Sc2MnNi3 (Cmmm)

This crystal was modelled from Sc2MnRh3 (Cmmm) by replacing Rh by Ni.

Method
PBEsol: plane-wave DFT (VASP), gave the structure
PET-OMat-S: machine-learned potential, relaxed for itself
r2SCAN: meta-GGA DFT (VASP), at the PBEsol geometry
MS-B86bl: meta-GGA DFT (VASP), at the PBEsol geometry

Computing times, on virtual CPUs of a shared Intel Xeon server
Method | k-points | One run
PBEsol (VASP) | 10×10×13 | not given
r2SCAN (VASP) | 10×10×13 | not given
MS-B86bl (VASP) | 10×10×13 | not given
PET-OMat-S | n/a | under 1 s on 1 CPU
PBEsol+DMFT (w2dynamics) | 10×8×8 | 15 min on 8 CPUs
One run is the wall time to compute the 6-atom cell from scratch, at fixed geometry with those k-points, plus any analysis of its bands, orbitals and charges, which differs between methods. DMFT's k-points and times are for primitive cells, which can have fewer atoms, and one run covers its bands and all the iterations of its loop.

The formation energy's elemental references include antiferromagnetic fcc Mn. MS-B86bl is a meta-GGA “made simple”, meant for molecules on metals. The density of states is a broadened average over interpolated bands, and can be 20% or more from the value at the Fermi level itself. The spins were started parallel, and another order may lie lower.

Structure
The crystal is orthorhombic (Cmmm). Its primitive cell in fractional coordinates:
a, b, c = 6.667, 6.667, 3.191 Å; α, β, γ = 90°, 90°, 143.73°
Sc 0.6624 0.3376 0
Sc 0.3376 0.6624 0
Mn 0 0 0
Ni 0.5 0.5 0.5
Ni 0.8467 0.1533 0.5
Ni 0.1533 0.8467 0.5

Stability
At 0 K, PET-OMat-S finds no imaginary vibration in a supercell of 12 atoms.

Properties
Formation energy (eV/atom): PBEsol gives −0.304, PET-OMat-S gives −0.340
Spin moment per atom (μB): PBEsol gives 0.65, r2SCAN gives 0.74, MS-B86bl gives 0.72
Volume per atom (Å³): PBEsol gives 13.99, PET-OMat-S gives 14.54
Bulk modulus (GPa): PET-OMat-S gives 115
Density of states at E_F (states/eV per atom): PBEsol gives 0.71, r2SCAN gives 0.68, MS-B86bl gives 0.69

It has no band gap in PBEsol. Dynamical mean-field theory (PBEsol+DMFT in w2dynamics; U = 6 eV and J = 0.76 eV on Mn d; U = 8.5 eV and J = 0.93 eV on Ni d) describes the paramagnet at 600 K. Such results depend on U and J. The paramagnet is a bad metal, in which d electrons of Mn scatter too strongly to form quasiparticles, so it has no mass enhancement. It has unscreened d moments of up to 3.4 μB.